Relaxed structures: Ag2CdSnTeS2Se

A uniaxial stress strained Ag2CdSnTeS2Se along [010]. Positive strain is tensile. Indices refer to the conventional cell of the ordered crystal (Cm). The atoms and the rest of the lattice relaxed, so that the only stress is the imposed one.

Ag2CdSnTeS2Se (Cm), relaxed in SOGGA (VASP):
{"group": "Cm", "cell": {"a": 8.538, "b": 8.192, "c": 7.337, "beta": 124.99}, "sites": [["Ag", "4b", 0.0159, 0.267, 0.0238], ["Cd", "2a", 0.4851, 0.5, 0.461], ["S", "4b", 0.366, 0.2379, 0.2292], ["Se", "2a", 0.3629, 0, 0.727], ["Sn", "2a", 0.4812, 0, 0.4776], ["Te", "2a", 0.3725, 0.5, 0.7506]]}

Ag2CdSnTeS2Se (Cm), -1.2% uniaxial strain along [010], relaxed in HSE06 (VASP):
{"group": "Cm", "cell": {"a": 8.636, "b": 8.207, "c": 7.559, "beta": 124.44}, "sites": [["Ag", "4b", 0.0117, 0.2651, 0.021], ["Cd", "2a", 0.4905, 0.5, 0.4665], ["S", "4b", 0.3696, 0.2356, 0.2395], ["Se", "2a", 0.3644, 0, 0.7173], ["Sn", "2a", 0.4823, 0, 0.4772], ["Te", "2a", 0.3656, 0.5, 0.7401]]}

Ag2CdSnTeS2Se (Cm), -1.2% uniaxial strain along [010], relaxed in PBEsol (VASP):
{"group": "Cm", "cell": {"a": 8.566, "b": 8.139, "c": 7.414, "beta": 124.77}, "sites": [["Ag", "4b", 0.0153, 0.2665, 0.0242], ["Cd", "2a", 0.4873, 0.5, 0.4636], ["S", "4b", 0.3656, 0.2385, 0.2293], ["Se", "2a", 0.3635, 0, 0.7258], ["Sn", "2a", 0.4814, 0, 0.4775], ["Te", "2a", 0.3715, 0.5, 0.7481]]}

Ag2CdSnTeS2Se (Cm), -1.2% uniaxial strain along [010], relaxed in r2SCAN (VASP):
{"group": "Cm", "cell": {"a": 8.634, "b": 8.2, "c": 7.516, "beta": 124.55}, "sites": [["Ag", "4b", 0.0149, 0.2681, 0.0233], ["Cd", "2a", 0.4872, 0.5, 0.4647], ["S", "4b", 0.3684, 0.2364, 0.2351], ["Se", "2a", 0.3623, 0, 0.7184], ["Sn", "2a", 0.4819, 0, 0.4773], ["Te", "2a", 0.3676, 0.5, 0.7449]]}

Ag2CdSnTeS2Se (Cm), -1.2% uniaxial strain along [010], relaxed in SOGGA (VASP):
{"group": "Cm", "cell": {"a": 8.538, "b": 8.094, "c": 7.379, "beta": 124.79}, "sites": [["Ag", "4b", 0.0167, 0.2679, 0.0254], ["Cd", "2a", 0.4857, 0.5, 0.4627], ["S", "4b", 0.3655, 0.2384, 0.2282], ["Se", "2a", 0.3622, 0, 0.725], ["Sn", "2a", 0.4814, 0, 0.4779], ["Te", "2a", 0.3717, 0.5, 0.7493]]}

Ag2CdSnTeS2Se (Cm), +1.2% uniaxial strain along [010], relaxed in HSE06 (VASP):
{"group": "Cm", "cell": {"a": 8.636, "b": 8.407, "c": 7.478, "beta": 124.83}, "sites": [["Ag", "4b", 0.0102, 0.2641, 0.0177], ["Cd", "2a", 0.4896, 0.5, 0.4645], ["S", "4b", 0.3705, 0.2346, 0.2414], ["Se", "2a", 0.3657, 0, 0.7204], ["Sn", "2a", 0.4818, 0, 0.476], ["Te", "2a", 0.3672, 0.5, 0.7429]]}

Ag2CdSnTeS2Se (Cm), +1.2% uniaxial strain along [010], relaxed in PBEsol (VASP):
{"group": "Cm", "cell": {"a": 8.566, "b": 8.337, "c": 7.331, "beta": 125.2}, "sites": [["Ag", "4b", 0.0137, 0.2651, 0.0209], ["Cd", "2a", 0.4862, 0.5, 0.4609], ["S", "4b", 0.3665, 0.2377, 0.2313], ["Se", "2a", 0.365, 0, 0.7294], ["Sn", "2a", 0.4808, 0, 0.4765], ["Te", "2a", 0.373, 0.5, 0.7508]]}

Ag2CdSnTeS2Se (Cm), +1.2% uniaxial strain along [010], relaxed in r2SCAN (VASP):
{"group": "Cm", "cell": {"a": 8.636, "b": 8.399, "c": 7.432, "beta": 124.97}, "sites": [["Ag", "4b", 0.0133, 0.2662, 0.0202], ["Cd", "2a", 0.4863, 0.5, 0.4618], ["S", "4b", 0.3692, 0.2354, 0.2371], ["Se", "2a", 0.3637, 0, 0.7221], ["Sn", "2a", 0.4813, 0, 0.4765], ["Te", "2a", 0.3692, 0.5, 0.7471]]}

Ag2CdSnTeS2Se (Cm), +1.2% uniaxial strain along [010], relaxed in SOGGA (VASP):
{"group": "Cm", "cell": {"a": 8.538, "b": 8.29, "c": 7.295, "beta": 125.22}, "sites": [["Ag", "4b", 0.0151, 0.2662, 0.0221], ["Cd", "2a", 0.4846, 0.5, 0.4595], ["S", "4b", 0.3665, 0.2376, 0.2303], ["Se", "2a", 0.3637, 0, 0.7289], ["Sn", "2a", 0.4808, 0, 0.4771], ["Te", "2a", 0.3733, 0.5, 0.7519]]}

Ag2CdSnTeS2Se (Cm), +2.4% uniaxial strain along [010], relaxed in HSE06 (VASP):
{"group": "Cm", "cell": {"a": 8.638, "b": 8.506, "c": 7.436, "beta": 125.03}, "sites": [["Ag", "4b", 0.0094, 0.2636, 0.0161], ["Cd", "2a", 0.4893, 0.5, 0.4638], ["S", "4b", 0.3709, 0.2341, 0.2423], ["Se", "2a", 0.3664, 0, 0.722], ["Sn", "2a", 0.4814, 0, 0.4753], ["Te", "2a", 0.3678, 0.5, 0.7443]]}

Ag2CdSnTeS2Se (Cm), +2.4% uniaxial strain along [010], relaxed in PBEsol (VASP):
{"group": "Cm", "cell": {"a": 8.569, "b": 8.436, "c": 7.287, "beta": 125.43}, "sites": [["Ag", "4b", 0.013, 0.2646, 0.0193], ["Cd", "2a", 0.4857, 0.5, 0.4598], ["S", "4b", 0.367, 0.2374, 0.2322], ["Se", "2a", 0.3657, 0, 0.7311], ["Sn", "2a", 0.4803, 0, 0.4758], ["Te", "2a", 0.3737, 0.5, 0.7524]]}

Ag2CdSnTeS2Se (Cm), +2.4% uniaxial strain along [010], relaxed in r2SCAN (VASP):
{"group": "Cm", "cell": {"a": 8.638, "b": 8.498, "c": 7.389, "beta": 125.2}, "sites": [["Ag", "4b", 0.0125, 0.2655, 0.0186], ["Cd", "2a", 0.4859, 0.5, 0.4607], ["S", "4b", 0.3696, 0.2349, 0.238], ["Se", "2a", 0.3645, 0, 0.7239], ["Sn", "2a", 0.4809, 0, 0.4758], ["Te", "2a", 0.3699, 0.5, 0.7484]]}

Ag2CdSnTeS2Se (Cm), +2.4% uniaxial strain along [010], relaxed in SOGGA (VASP):
{"group": "Cm", "cell": {"a": 8.54, "b": 8.389, "c": 7.251, "beta": 125.45}, "sites": [["Ag", "4b", 0.0144, 0.2655, 0.0204], ["Cd", "2a", 0.484, 0.5, 0.4583], ["S", "4b", 0.367, 0.2373, 0.2312], ["Se", "2a", 0.3644, 0, 0.7307], ["Sn", "2a", 0.4804, 0, 0.4764], ["Te", "2a", 0.374, 0.5, 0.7534]]}

Ag2CdSnTeS2Se (Cm), +2.4% uniaxial strain along [010], other dimensions held, relaxed in HSE06 (VASP):
{"group": "Cm", "cell": {"a": 8.636, "b": 8.506, "c": 7.519, "beta": 124.64}, "sites": [["Ag", "4b", 0.0083, 0.2628, 0.0153], ["Cd", "2a", 0.4906, 0.5, 0.4653], ["S", "4b", 0.3715, 0.234, 0.2438], ["Se", "2a", 0.3669, 0, 0.721], ["Sn", "2a", 0.4814, 0, 0.4749], ["Te", "2a", 0.3671, 0.5, 0.7427]]}

Ag2CdSnTeS2Se (Cm), +2.4% uniaxial strain along [010], other dimensions held, relaxed in PBEsol (VASP):
{"group": "Cm", "cell": {"a": 8.566, "b": 8.436, "c": 7.373, "beta": 124.98}, "sites": [["Ag", "4b", 0.0117, 0.2638, 0.0183], ["Cd", "2a", 0.4875, 0.5, 0.4616], ["S", "4b", 0.3672, 0.2374, 0.2335], ["Se", "2a", 0.3668, 0, 0.7308], ["Sn", "2a", 0.4804, 0, 0.4752], ["Te", "2a", 0.3731, 0.5, 0.7508]]}

Ag2CdSnTeS2Se (Cm), +2.4% uniaxial strain along [010], other dimensions held, relaxed in r2SCAN (VASP):
{"group": "Cm", "cell": {"a": 8.635, "b": 8.498, "c": 7.474, "beta": 124.76}, "sites": [["Ag", "4b", 0.0112, 0.2647, 0.0176], ["Cd", "2a", 0.4876, 0.5, 0.4624], ["S", "4b", 0.37, 0.2349, 0.2395], ["Se", "2a", 0.3654, 0, 0.7233], ["Sn", "2a", 0.4809, 0, 0.4754], ["Te", "2a", 0.3692, 0.5, 0.7467]]}

Ag2CdSnTeS2Se (Cm), +2.4% uniaxial strain along [010], other dimensions held, relaxed in SOGGA (VASP):
{"group": "Cm", "cell": {"a": 8.538, "b": 8.389, "c": 7.337, "beta": 124.99}, "sites": [["Ag", "4b", 0.0122, 0.2644, 0.0194], ["Cd", "2a", 0.4871, 0.5, 0.4605], ["S", "4b", 0.3666, 0.2374, 0.2326], ["Se", "2a", 0.3664, 0, 0.7308], ["Sn", "2a", 0.4808, 0, 0.4756], ["Te", "2a", 0.3736, 0.5, 0.7512]]}
